HfZrTiAlN (Amm2)

This crystal was built from Hf3AlN (Cmcm) by replacing 66.7% of the Hf by Zr in an ordered pattern, then making a 1 + 1 superlattice of Zr and Ti (010) planes (on the ordered crystal's own axes).

How was it computed?
Structure relaxed by r2SCAN in our DFT code. Relaxed separately: the hybrid HSE06 (our DFT code), PBEsol (our DFT code) and the machine-learned potential PET-OMat-S.

Computing times, on virtual CPUs of a shared AMD EPYC server
Method | k-points | One run
r2SCAN (our DFT code) | 10×10×4 | 2.9 min on 1 CPU
r2SCAN (VASP) | 10×10×4 | not given
PBEsol (our DFT code) | 10×10×4 | 2 min on 1 CPU
r2SCAN+SOC (our DFT code) | 10×10×4 | 3.7 min on 2 CPUs
HSE06 (our DFT code) | 10×10×4 | 94 s on 12 CPUs
HISS (our DFT code) | 10×10×4 | 1.8 min on 8 CPUs
PET-OMat-S | n/a | under 1 s on 1 CPU
PBEsol+DMFT (w2dynamics) | 12×12×4 | not given
One run is the wall time to compute the 10-atom cell from scratch, at fixed geometry with those k-points, plus any analysis of its bands, orbitals and charges, which differs between methods. DMFT's k-points and times are for primitive cells, which can have fewer atoms, and one run covers its bands and all the iterations of its loop.

HSE06 tends to make a metal's bands too wide and its moments too large, so a GGA is often nearer to measurement. The density of states is a broadened average over interpolated bands, and can be 20% or more from the value at the Fermi level itself. The k-mesh alone can make changes of about 3% in the density of states, so its trend here is hardly resolved.

Where are the atoms?
data_HfZrTiAlN
_symmetry_space_group_name_H-M 'Amm2'
_symmetry_Int_Tables_number 38
_cell_length_a 8.828
_cell_length_b 3.245
_cell_length_c 11.172
_cell_angle_alpha 90
_cell_angle_beta 90
_cell_angle_gamma 90
loop_
_atom_site_label
_atom_site_fract_x
_atom_site_fract_y
_atom_site_fract_z
N1 0.2517 0 0.9937
Al1 0.5 0 0.7559
Al2 0 0 0.2539
Hf1 0.5 0 0.0364
Hf2 0 0 0.9556
Ti1 0.2865 0 0.3762
Zr1 0.2112 0 0.6293

What does the calculation predict?
Method | Formation energy (eV/atom) | Volume per atom (Å³) | Bulk modulus (GPa) | Density of states within 0.4 eV of E_F (states/eV per atom)
r2SCAN | −1.064 | 16.00 | n/a | 0.51
HSE06 | −1.038 | 15.90 | n/a | 0.39
PBEsol | −1.041 | 15.70 | n/a | 0.57
PET-OMat-S | −0.992 | 16.16 | 135 | n/a

It has no band gap in r2SCAN, and the states at the Fermi level are mainly Ti d, Zr d and Hf d. It has none in HSE06 or HISS either. Dynamical mean-field theory (PBEsol+DMFT in w2dynamics; U = 4.6 eV and J = 0.57 eV on Ti d; a static U of 6 eV on N p) describes the paramagnet at 600 K. Such results depend on U and J, and some true Mott insulators stay metals. The paramagnet is a Fermi liquid. It has a mass enhancement of 1.1 and no large unscreened d moment.

What is known of its stability?
At 0 K, PBEsol finds no imaginary vibration at the zone centre.